Orthorhombic SnTeO5 from first principles

This crystal was derived from SnWO5 (Pmn21; itself made from Ta2O5 by substitution) by replacing W by Te.

Method
Structure relaxed by PBEsol in the program VASP. Also run on that structure: SCAN (VASP). Relaxed separately: the machine-learned potential PET-OMat-S.

Computing times, on virtual CPUs of a shared server
Method | k-points | One run
PBEsol (VASP) | 8×8×2 | 2.5 min on 8 CPUs
SCAN (VASP) | 8×8×2 | 6.2 min on 8 CPUs
PET-OMat-S | n/a | under 1 s on 1 CPU
One run is the wall time to compute the 14-atom cell from scratch, at fixed geometry with those k-points, plus any analysis of its bands, orbitals and charges, which differs between methods.

A machine-learned potential finds that this structure, once disturbed, distorts and gains at least 53 meV per atom. The density of states is a broadened average over interpolated bands, and can be 20% or more from the value at the Fermi level itself. The orbitals' densities at the program's own Fermi level add up to more than the PBEsol density of states. Two such values in three are over 10% too low, and some by half.

Structure
The crystal is orthorhombic (Amm2). Its 14-atom cell in extended XYZ format, in Å:
14
Lattice="0 0 3.9239 -3.8298 0 0 0 -13.1892 0" pbc="T T T"
O -3.83 -10.533 1.962
O 0 -8.944 0
O 0 -3.938 0
O -3.83 -2.349 1.962
O -1.915 -2.036 0
O -1.915 -4.676 1.962
O -1.915 -8.631 1.962
O -3.83 -6.726 1.962
O 0 -0.132 0
O -1.915 -11.27 0
Sn -3.83 -11.282 0
Sn 0 -4.688 1.962
Te -3.83 -8.56 1.962
Te 0 -1.965 0

Properties
Property | Method and value
Formation energy (eV/atom) | PBEsol gives −1.078
Volume per atom (Å³) | PBEsol gives 14.16, PET-OMat-S gives 14.55
Density of states within 0.4 eV of E_F (states/eV per atom) | PBEsol gives 0.13, SCAN gives 0.09

It has no band gap in PBEsol, and the states at the Fermi level are mainly O p.

Stability
At 0 K, PET-OMat-S finds it unstable, with imaginary vibration at the zone centre (down to 75i cm⁻¹).